Relaxed structures: Mg2Ga2Al3

Films of Mg2Ga2Al3 were cut with (001), (010), (100) or (110) faces. Each has the bulk's composition, and bare surfaces. Indices refer to the conventional cell of the ordered crystal (C2/m). The in-plane lattice was held at the bulk's, and all atoms relaxed.

The (001) surface of Mg2Ga2Al3 (C2/m), 13.3 Å film, relaxed in r2SCAN:
14
Lattice="4.0198 0 0 -2.0099 4.7555 0 0 0 24.4133" pbc="T T F"
Ga 2.01 4.218 6.387
Mg 2.01 1.428 6.741
Al 0 3.39 7.982
Al 0 0.49 8.865
Al 2.01 2.38 9.684
Mg 0 4.279 11.058
Ga 0 1.563 11.237
Ga 2.01 4.667 13.177
Mg 2.01 1.951 13.355
Al 0 3.85 14.729
Al 0 0.985 15.549
Al 2.01 2.84 16.431
Mg 2.01 0.047 17.673
Ga 0 2.012 18.027

The (001) surface of Mg2Ga2Al3 (C2/m), 13.3 Å film, relaxed in PBEsol:
14
Lattice="4.0297 0 0 -2.0149 4.7619 0 0 0 24.4133" pbc="T T F"
Ga 2.015 4.312 6.369
Mg 2.015 1.51 6.715
Al 0 3.451 7.982
Al 0 0.543 8.866
Al 2.015 2.434 9.7
Mg 0 4.313 11.056
Ga 0 1.594 11.255
Ga 2.015 4.645 13.158
Mg 2.015 1.926 13.357
Al 0 3.804 14.714
Al 0 0.934 15.547
Al 2.015 2.787 16.431
Mg 0 4.728 17.698
Ga 0 1.926 18.044

The (010) surface of Mg2Ga2Al3 (C2/m), 10.1 Å film, relaxed in r2SCAN:
35
Lattice="6.6752 -0.0297 0 -0.7413 9.4823 0 0 0 21.0885" pbc="T T F"
Ga 2.027 3.843 6.318
Ga 3.907 5.61 6.318
Mg 2.029 1.074 6.517
Al 5.809 1.83 6.498
Al -0.371 4.741 6.529
Al 0.125 7.622 6.498
Mg 3.905 8.379 6.517
Mg 4.181 3.622 8.416
Mg 1.753 5.831 8.416
Al 0 0 8.527
Ga 4.217 0.904 8.505
Al 0.648 2.979 8.516
Al 5.286 6.474 8.516
Ga 1.717 8.548 8.505
Mg 2.064 1.083 10.544
Al 5.738 1.812 10.544
Ga 2.076 3.839 10.544
Al -0.371 4.741 10.544
Ga 3.858 5.613 10.544
Al 0.196 7.64 10.544
Mg 3.87 8.37 10.544
Al 0 0 12.562
Ga 4.217 0.904 12.583
Al 0.648 2.979 12.573
Al 5.286 6.474 12.573
Ga 1.717 8.548 12.583
Mg 4.181 3.622 12.673
Mg 1.753 5.831 12.673
Mg 2.029 1.074 14.572
Al 5.809 1.83 14.59
Al -0.371 4.741 14.559
Al 0.125 7.622 14.59
Mg 3.905 8.379 14.572
Ga 2.027 3.843 14.771
Ga 3.907 5.61 14.771

The (010) surface of Mg2Ga2Al3 (C2/m), 10.1 Å film, relaxed in PBEsol:
35
Lattice="6.6443 -0.0066 0 -0.705 9.4977 0 0 0 21.0885" pbc="T T F"
Ga 2.056 3.841 6.313
Ga 3.883 5.65 6.313
Mg 2.023 1.067 6.492
Al 5.761 1.875 6.484
Al -0.353 4.749 6.536
Al 0.178 7.616 6.484
Mg 3.916 8.424 6.492
Mg 4.173 3.655 8.428
Mg 1.766 5.836 8.428
Al 0 0 8.521
Ga 4.185 0.934 8.504
Al 0.668 2.965 8.511
Al 5.271 6.526 8.511
Ga 1.754 8.557 8.504
Mg 2.059 1.081 10.544
Al 5.706 1.848 10.544
Ga 2.098 3.835 10.544
Al -0.353 4.749 10.544
Ga 3.841 5.656 10.544
Al 0.233 7.643 10.544
Mg 3.88 8.41 10.544
Al 0 0 12.568
Ga 4.185 0.934 12.585
Al 0.668 2.965 12.577
Al 5.271 6.526 12.577
Ga 1.754 8.557 12.585
Mg 4.173 3.655 12.661
Mg 1.766 5.836 12.661
Mg 2.023 1.067 14.597
Al 5.761 1.875 14.605
Al -0.353 4.749 14.553
Al 0.178 7.616 14.605
Mg 3.916 8.424 14.597
Ga 2.056 3.841 14.775
Ga 3.883 5.65 14.775

The (100) surface of Mg2Ga2Al3 (C2/m), 9.4 Å film, relaxed in r2SCAN:
14
Lattice="4.0198 0 0 0 6.6752 0 0 0 21.3192" pbc="T T F"
Al 0 0.602 6.723
Ga 2.01 2.17 7.124
Mg 0 4.465 7.143
Al 2.01 6.511 8.546
Ga 2.01 3.901 9.064
Mg 0 1.906 9.474
Al 0 5.308 10.071
Al 2.01 0.318 11.248
Mg 2.01 3.72 11.845
Ga 0 1.726 12.255
Al 0 5.791 12.773
Mg 2.01 1.162 14.176
Ga 0 3.457 14.195
Al 2.01 5.025 14.597

The (100) surface of Mg2Ga2Al3 (C2/m), 9.4 Å film, relaxed in PBEsol:
14
Lattice="4.0297 0 0 0 6.6443 0 0 0 21.3192" pbc="T T F"
Al 0 0.582 6.721
Ga 2.015 2.161 7.098
Mg 0 4.411 7.124
Al 2.015 6.472 8.537
Ga 2.015 3.866 9.067
Mg 0 1.897 9.471
Al 0 5.272 10.078
Al 2.015 0.329 11.241
Mg 2.015 3.704 11.849
Ga 0 1.735 12.253
Al 0 5.773 12.782
Mg 2.015 1.19 14.195
Ga 0 3.44 14.222
Al 2.015 5.019 14.599

The (110) surface of Mg2Ga2Al3 (C2/m), 11.2 Å film, relaxed in r2SCAN:
21
Lattice="6.6752 -0.0273 0 -0.3706 5.1495 0 0 0 23.2894" pbc="T T F"
Mg 2.083 0.147 6.776
Al 5.916 0.883 7.038
Ga 2.116 2.701 7.431
Al 6.374 3.502 7.983
Ga 3.925 4.299 8.18
Al 0.727 1.199 9.213
Mg 4.201 1.684 9.33
Mg 1.801 3.817 10.196
Al 5.354 4.397 10.469
Ga 2.103 1.125 11.366
Al 6.318 1.934 11.645
Ga 3.857 2.771 11.923
Al 0.235 4.648 12.82
Mg 4.159 0.079 13.093
Mg 1.759 2.212 13.959
Al 5.233 2.697 14.076
Ga 1.665 4.746 15.11
Al 6.261 0.366 15.306
Ga 3.844 1.195 15.859
Al 0.044 3.013 16.252
Mg 3.877 3.749 16.513

The (110) surface of Mg2Ga2Al3 (C2/m), 11.2 Å film, relaxed in PBEsol:
21
Lattice="6.6443 -0.0061 0 -0.3525 5.1586 0 0 0 23.2894" pbc="T T F"
Mg 2.066 0.159 6.733
Al 5.85 0.953 7.008
Ga 2.12 2.711 7.408
Al 6.356 3.562 7.986
Ga 3.907 4.335 8.175
Al 0.717 1.194 9.195
Mg 4.164 1.704 9.337
Mg 1.805 3.825 10.185
Al 5.332 4.439 10.481
Ga 2.108 1.122 11.358
Al 6.295 1.958 11.645
Ga 3.837 2.801 11.931
Al 0.261 4.642 12.809
Mg 4.14 0.097 13.104
Mg 1.781 2.218 13.952
Al 5.228 2.729 14.094
Ga 1.685 4.746 15.114
Al 6.233 0.355 15.303
Ga 3.825 1.212 15.882
Al 0.095 2.97 16.281
Mg 3.879 3.763 16.556
